Computed properties of In3GaN2SbP (Cm)

This crystal was derived from In3AlN2P2 (Cm; itself made from InN by substitution) by replacing 50% of the P by Sb in an ordered pattern, then replacing Al by Ga.

r2SCAN: meta-GGA DFT (our DFT code), gave the structure
HSE06: hybrid DFT (our DFT code), relaxed for itself
PBEsol: plane-wave DFT (our DFT code), relaxed for itself
PET-OMAD-S: machine-learned potential, relaxed for itself

Computing times, on virtual CPUs of a shared AMD EPYC server
Method | k-points | One run
r2SCAN (our DFT code) | 10×7×10 | 5.6 min on 1 CPU
PBEsol (our DFT code) | 10×7×10 | 2.3 min on 1 CPU
SCAN (VASP) | 10×7×10 | not given
HSE06 (our DFT code) | 10×7×10 | 91 s on 16 CPUs
PET-OMAD-S | n/a | under 1 s on 1 CPU
One run is the wall time to compute the 8-atom cell from scratch, at fixed geometry with those k-points, plus any analysis of its bands, orbitals and charges, which differs between methods.

The formation energy's elemental references include orthorhombic P. The hardness isn't simulated, but is estimated as 0.151 times the shear modulus, by Teter's empirical rule. In tests on known covalent crystals, that was typically within 20% of the measured hardness, and at times 50% off. It leaves out the hardening of real samples by alloying, dopants and other defects. HSE06 tends to make a metal's bands too wide and its moments too large, so a GGA is often nearer to measurement. The density of states is a broadened average over interpolated bands, and can be 20% or more from the value at the Fermi level itself.

Property | r2SCAN | HSE06 | PBEsol | PET-OMAD-S
Formation energy (eV/atom) | −0.013 | 0.088 | 0.084 | 0.061
Volume per atom (Å³) | 20.78 | 20.66 | 20.53 | 20.55
Bulk modulus (GPa) | n/a | n/a | 81 | 80
Vickers hardness estimate (GPa) | n/a | n/a | 4.5 | 4.4
Density of states at E_F (states/eV per atom) | 0.09 | 0.06 | 0.13 | n/a
Shear modulus (GPa) | n/a | n/a | 30 | 29

It has no band gap in r2SCAN. It has none in HSE06 either.

At 0 K, r2SCAN finds no imaginary vibration at the zone centre.

The crystal is monoclinic (Cm). Its primitive cell in fractional coordinates:
a, b, c = 3.91, 6.735, 7.391 Å; α, β, γ = 63.39°, 105.34°, 90°
N 0.55 0.0986 0.1001
N 0.8247 0.5086 0.6494
Ga 0.4883 0.8934 0.9767
Sb 0.0625 0.6259 0.125
P 0.304 0.0227 0.608
In 0.277 0.4257 0.554
In 0.7344 0.8894 0.4689
In 0.999 0.2956 0.9979